Relaxed structures: Ge2Sb2Te5

In Ge2Sb2Te5, a fraction x of the Sb atoms was replaced by Bi. Every composition used one cell of 18 atoms with 4 of these sites, and the atoms and the lattice relaxed.

Ge2Sb2Te5 (Cm), relaxed in r2SCAN (VASP) (doubtful: the k-mesh, or the interpolation on it, may be too coarse):
{"group": "Cm", "cell": {"a": 13.627, "b": 5.974, "c": 9.667, "beta": 132.67}, "sites": [["Ge", "2a", 0.0755, 0, 0.3619], ["Ge", "2a", 0.4876, 0, 0.9702], ["Sb", "2a", 0.1707, 0.5, 0.7673], ["Sb", "2a", 0.3, 0, 0.1927], ["Te", "2a", 0.0137, 0, 0.0237], ["Te", "2a", 0.1078, 0.5, 0.4122], ["Te", "2a", 0.2208, 0, 0.8217], ["Te", "2a", 0.3157, 0.5, 0.2268], ["Te", "2a", 0.4082, 0, 0.6236]]}

Ge2Sb2Te5 (Cm), relaxed in PBEsol (VASP) (doubtful: the k-mesh, or the interpolation on it, may be too coarse):
{"group": "Cm", "cell": {"a": 13.477, "b": 5.893, "c": 9.548, "beta": 134.09}, "sites": [["Ge", "2a", 0.0851, 0, 0.3705], ["Ge", "2a", 0.4903, 0, 0.9774], ["Sb", "2a", 0.1764, 0.5, 0.7783], ["Sb", "2a", 0.3049, 0, 0.1998], ["Te", "2a", 0.0074, 0, 0.0143], ["Te", "2a", 0.1113, 0.5, 0.4098], ["Te", "2a", 0.2131, 0, 0.8111], ["Te", "2a", 0.312, 0.5, 0.2255], ["Te", "2a", 0.3994, 0, 0.6134]]}

Ge4BiSb3Te10 (Pm), relaxed in r2SCAN (VASP) (doubtful: the k-mesh, or the interpolation on it, may be too coarse):
{"group": "Pm", "cell": {"a": 9.703, "b": 5.997, "c": 10.063, "beta": 92.42}, "sites": [["Bi", "1a", 0.9011, 0, 0.6691], ["Ge", "1a", 0.5187, 0, 0.483], ["Ge", "1a", 0.7132, 0, 0.0761], ["Ge", "1b", 0.0177, 0.5, 0.9929], ["Ge", "1b", 0.2188, 0.5, 0.5751], ["Sb", "1a", 0.1088, 0, 0.3047], ["Sb", "1b", 0.4018, 0.5, 0.1714], ["Sb", "1b", 0.6066, 0.5, 0.802], ["Te", "1a", 0.202, 0, 0.6047], ["Te", "1a", 0.3968, 0, 0.2194], ["Te", "1a", 0.589, 0, 0.8145], ["Te", "1a", 0.7823, 0, 0.3981], ["Te", "1a", 0.9882, 0, 0.0158], ["Te", "1b", 0.0899, 0.5, 0.3167], ["Te", "1b", 0.2826, 0.5, 0.9099], ["Te", "1b", 0.4926, 0.5, 0.5119], ["Te", "1b", 0.6925, 0.5, 0.1062], ["Te", "1b", 0.8973, 0.5, 0.7284]]}

Ge4BiSb3Te10 (Pm), relaxed in PBEsol (VASP) (doubtful: the k-mesh, or the interpolation on it, may be too coarse):
{"group": "Pm", "cell": {"a": 9.572, "b": 5.917, "c": 9.724, "beta": 91.05}, "sites": [["Bi", "1a", 0.8975, 0, 0.6749], ["Ge", "1a", 0.5148, 0, 0.4876], ["Ge", "1a", 0.7131, 0, 0.0846], ["Ge", "1b", 0.0136, 0.5, 0.9942], ["Ge", "1b", 0.2186, 0.5, 0.5848], ["Sb", "1a", 0.1068, 0, 0.3082], ["Sb", "1b", 0.3975, 0.5, 0.1767], ["Sb", "1b", 0.6043, 0.5, 0.8058], ["Te", "1a", 0.2078, 0, 0.6097], ["Te", "1a", 0.4003, 0, 0.2124], ["Te", "1a", 0.5832, 0, 0.8109], ["Te", "1a", 0.784, 0, 0.3906], ["Te", "1a", 0.9915, 0, 0.0105], ["Te", "1b", 0.0872, 0.5, 0.3134], ["Te", "1b", 0.2846, 0.5, 0.9008], ["Te", "1b", 0.4951, 0.5, 0.5059], ["Te", "1b", 0.6989, 0.5, 0.1094], ["Te", "1b", 0.9013, 0.5, 0.7195]]}

Ge2BiSbTe5 (Cm), relaxed in r2SCAN (VASP) (doubtful: the k-mesh, or the interpolation on it, may be too coarse):
{"group": "Cm", "cell": {"a": 13.733, "b": 6.022, "c": 9.748, "beta": 132.81}, "sites": [["Bi", "2a", 0.1703, 0.5, 0.771], ["Ge", "2a", 0.0764, 0, 0.3576], ["Ge", "2a", 0.4881, 0, 0.9691], ["Sb", "2a", 0.3072, 0, 0.1987], ["Te", "2a", 0.0135, 0, 0.023], ["Te", "2a", 0.1035, 0.5, 0.4046], ["Te", "2a", 0.2262, 0, 0.8315], ["Te", "2a", 0.3153, 0.5, 0.2252], ["Te", "2a", 0.3995, 0, 0.6195]]}

Ge2BiSbTe5 (Cm), relaxed in PBEsol (VASP) (doubtful: the k-mesh, or the interpolation on it, may be too coarse):
{"group": "Cm", "cell": {"a": 13.563, "b": 5.942, "c": 9.599, "beta": 133.99}, "sites": [["Bi", "2a", 0.1758, 0.5, 0.779], ["Ge", "2a", 0.0848, 0, 0.3677], ["Ge", "2a", 0.4912, 0, 0.976], ["Sb", "2a", 0.3095, 0, 0.2036], ["Te", "2a", 0.0089, 0, 0.0154], ["Te", "2a", 0.1079, 0.5, 0.4024], ["Te", "2a", 0.218, 0, 0.8186], ["Te", "2a", 0.3119, 0.5, 0.228], ["Te", "2a", 0.3919, 0, 0.6092]]}
